TaWCo9Cu (R3m)

The starting structure is that of TaCo3 (R-3m), with 1/3 of the Ta replaced by W and 1/3 of the Ta replaced by Cu in one ordered arrangement.

Method
Our DFT code relaxed the cell in r2SCAN, with our DFT code's soft PAW datasets, plane waves to 500 eV, Gaussian smearing of 0.1 eV. A copy was also relaxed with the hybrid HSE06 (our DFT code) and PBEsol (our DFT code).

Computing times, on virtual CPUs of a shared AMD EPYC server
Method | k-points | One run
r2SCAN (our DFT code) | 7×7×7 | 3 min on 2 CPUs
PBEsol (our DFT code) | 7×7×7 | 74 s on 4 CPUs
MS0 (VASP) | 7×7×7 | not given
r2SCAN (our DFT code, second run) | 7×7×7 | 2.1 min on 2 CPUs
HSE06 (our DFT code) | 7×7×7 | 2.8 min on 16 CPUs
PBEsol+DMFT (w2dynamics) | 8×8×8 | not given
One run is the wall time to compute the 12-atom cell from scratch, at fixed geometry with those k-points, plus any analysis of its bands, orbitals and charges, which differs between methods. DMFT's k-points and times are for primitive cells, which can have fewer atoms, and one run covers its bands and all the iterations of its loop.

r2SCAN tends to overstate a metal's moments. HSE06 tends to make a metal's bands too wide and its moments too large, so a GGA is often nearer to measurement. The spins were started parallel, and another order may lie lower.

Structure
data_TaWCo9Cu
_symmetry_space_group_name_H-M 'R3m'
_symmetry_Int_Tables_number 160
_cell_length_a 5.073
_cell_length_b 5.073
_cell_length_c 18.58
_cell_angle_alpha 90
_cell_angle_beta 90
_cell_angle_gamma 120
loop_
_atom_site_label
_atom_site_fract_x
_atom_site_fract_y
_atom_site_fract_z
Co1 0.5025 0.0049 0.0011
Co2 0.0045 0.5023 0.2239
Co3 0.1689 0.3378 0.1081
Cu1 0 0 0.9987
Ta1 0 0 0.2181
W1 0 0 0.7839

Properties
Formation energy (eV/atom): r2SCAN gives 0.099, HSE06 gives 0.103, PBEsol gives −0.015
Spin moment per atom (μB): r2SCAN gives 0.81, HSE06 gives 0.94, PBEsol gives 0.69
Volume per atom (Å³): r2SCAN gives 11.50, HSE06 gives 12.30, PBEsol gives 11.25
Bulk modulus (GPa): r2SCAN gives 234, PBEsol gives 256

It has no band gap in r2SCAN, and the states at the Fermi level are mainly Co d. It has none in HSE06 either. Dynamical mean-field theory (PBEsol+DMFT in w2dynamics; U = 7.3 eV and J = 0.88 eV on Co d; U = 9.4 eV and J = 0.98 eV on Cu d) describes the paramagnet at 600 K. Such results depend on U and J. The paramagnet is a Fermi liquid. It has a mass enhancement of 1.9 and unscreened d moments of up to 0.7 μB.

Stability
At 0 K, PBEsol finds no imaginary vibration at the zone centre. In r2SCAN it is unstable against its elements.